Magnetic moments of PrFe4As12 (Im-3)

The starting structure is Materials Project mp-1189397.

Method
VASP relaxed the atoms and the lattice in PBE, with PBE PAW potentials (Fe_pv, As, Pr_3), a 520 eV cutoff, Gaussian smearing of 0.1 eV and 5×5×5 k-points along the computed cell's own vectors. The spins are collinear and spin–orbit coupling is left out, so no moment has an orbital part. An atom's moment is the part within a sphere round it, so the atoms' moments needn't add up to the cell's. In a test, a search of spin orders like the one below ended with antiparallel spins for three in four known antiferromagnets, and with parallel ones for seven in eight ferromagnets.

Computing times, on virtual CPUs of a shared server
Method | k-points | Work | Runs | Total CPU time
PBE (VASP) | 5×5×5 | 1 cell of 17 atoms, relaxed | 4 | 1.9 h
A total includes any relaxation, mostly from another method's geometry, and further runs for band edges, spin states, other properties or references, whose cells and meshes can differ.

The 4f electrons of Pr are frozen in the core, as in Pr³⁺, so no computed moment includes theirs. By Hund's rules the free ion has 3.2 μB, from spin and orbit together, and a crystal's field can lower that. The PBE formation energy is against the pure elements, each relaxed by the same method, and has no fitted corrections. In a test on known compounds, such values lay typically 0.05 eV per atom from measured enthalpies, and over 0.18 in one case of ten. It doesn't show whether the crystal is stable against other compounds.

Structure
The crystal is cubic, Im-3 (No. 204), with a = 8.359 Å. These and the sites are of the conventional cell, and the computed one has 17 atoms.

Element | Site | Position | Spin moment in PBE, without the 4f electrons of Pr (μB)
Fe | 8c | 1/4, 1/4, 1/4 | 0.17
As | 24g | 0, 0.3434, 0.1565 | 0.00
Pr | 2a | 0, 0, 0 | −0.02

Results
Net spin moment of the 17-atom cell, without the 4f electrons of Pr: PBE gives 0.64 μB
Formation energy: PBE gives −0.376 eV/atom
Volume: PBE gives 17.18 Å³ per atom

In PBE the state given has parallel spins, and no gap or one of under 0.1 eV. Its spins started with sizes of 3 μB on Fe. The crystal was first relaxed from a start with parallel spins, and two other patterns of signs were then tried at that geometry. The first state is the one given. The nearest other had no atom with a moment of 0.1 μB or more, with a net moment of 0.00 μB for this cell, and lay within 1 meV per atom of Fe of it, above or below. So small a difference leaves the true order open. The relaxation kept the symmetry of the atoms and their starting spins. Any distortions of under 0.02 Å were then averaged out.

Experiment
The measured lattice constant a is 8.31 Å (Sayles et al., 2008), while PBE gives 8.359 Å. The measured saturation moment per atom is 0.1353 μB at 2 K (Sayles et al., 2008; it includes the orbital moment). The measured magnetic order is ferromagnetic (Sayles et al., 2008).